Trigonal TaCu from first principles

TaCu was derived from TaCu (P63/mmc; itself made from SnCu by substitution) by relaxing it anew from the CuPt type structure.

How was it computed?
PBE: plane-wave DFT (VASP), gave the structure
PET-OMat-S: machine-learned potential, relaxed for itself

Computing times, on virtual CPUs of a shared server
Method | k-points | One run
PBE (VASP) | 15×15×15 | not given
r2SCAN (GPAW) | 15×15×15 | 7.8 min on 2 CPUs
PET-OMat-S | n/a | under 1 s on 1 CPU
One run is the wall time to compute the 2-atom cell from scratch, at fixed geometry with those k-points, plus any analysis of its bands, orbitals and charges, which differs between methods.

The density of states is a broadened average over interpolated bands, and can be 20% or more from the value at the Fermi level itself. The Fermi velocity is from interpolated bands, which at times puts it 10 to 20% too low.

Where are the atoms?
data_TaCu
_symmetry_space_group_name_H-M 'R-3m'
_symmetry_Int_Tables_number 166
_cell_length_a 2.799
_cell_length_b 2.799
_cell_length_c 13.894
_cell_angle_alpha 90
_cell_angle_beta 90
_cell_angle_gamma 120
loop_
_atom_site_label
_atom_site_fract_x
_atom_site_fract_y
_atom_site_fract_z
Ta1 0 0 0
Cu1 0 0 0.5

What does the calculation predict?
Property | PBE | PET-OMat-S
Formation energy (eV/atom) | 0.266 | 0.261
Volume per atom (Å³) | 15.71 | 15.60
Bulk modulus (GPa) | n/a | 164
Density of states at E_F (states/eV per atom) | 0.77 | n/a
Mean Fermi velocity (10⁵ m/s) | 5.3 | n/a

It has no band gap in PBE, and the states at the Fermi level are mainly Ta d. The force field EAM disagrees on the volume per atom, giving 14.32 Å³.

What is known of its stability?
At 0 K, PET-OMat-S finds no imaginary vibration in a supercell of 64 atoms. In PBE another structure, of space group Pm-3m, lies 63 meV/atom lower.